Orthorhombic Sc3In4AlN8 from first principles

The starting structure is that of ScN (Fm-3m), with 1/2 of the Sc replaced by In and 1/8 of the Sc replaced by Al in one ordered arrangement.

VASP relaxed the cell in PBEsol, with PBE PAW potentials (N, Al, Sc_sv, In_d), a 520 eV cutoff, Gaussian smearing of 0.02 eV. That geometry also served for the hybrid PBE0 (VASP). A copy was also relaxed with the machine-learned potential PET-MAD-S 1.6+D3(BJ).

Computing times, on virtual CPUs of a shared server
Method | k-points | One run
PBEsol (VASP) | 5×5×4 | 2.5 min on 4 CPUs
LAK (VASP) | 5×5×4 | 6.8 min on 4 CPUs
PBE0 (VASP) | 3×3×2 | 9.2 min on 12 CPUs
PET-MAD-S 1.6+D3(BJ) | n/a | under 1 s on 1 CPU
One run is the wall time to compute the 16-atom cell from scratch, at fixed geometry with those k-points, plus any analysis of its bands, orbitals and charges, which differs between methods.

Property | Method and value
Band gap (eV) | PBEsol gives 1.36, PBE0 gives 3.15
Formation energy (eV/atom) | PBEsol gives −0.794, PET-MAD-S 1.6+D3(BJ) gives −0.992
Volume per atom (Å³) | PBEsol gives 11.58, PET-MAD-S 1.6+D3(BJ) gives 11.43
Bulk modulus (GPa) | PET-MAD-S 1.6+D3(BJ) gives 210
Harmonic-mean electron mass (m_e) | PBEsol gives 0.212

In PBEsol the gap is direct; the valence edge is mainly N p; the conduction edge is mainly In s and N s.

At 0 K, PET-MAD-S 1.6+D3(BJ) finds no imaginary vibration at the zone centre.

The crystal is orthorhombic (C222). Its primitive cell in POSCAR format:
Sc3In4AlN8
1.0
3.2034 -4.5123 0
3.2034 4.5123 0
0 0 6.4108
N Al Sc In
8 1 3 4
Direct
0.7301 0.2699 0.5
0.759 0.241 0
0.2616 0.2521 0.2597
0.7384 0.7479 0.2597
0.2699 0.7301 0.5
0.2521 0.2616 0.7403
0.7479 0.7384 0.7403
0.241 0.759 0
0.5 0.5 0.5
0 0 0
0 0.5 0.7442
0.5 0 0.2558
0 0 0.5
0.5 0 0.7478
0.5 0.5 0
0 0.5 0.2522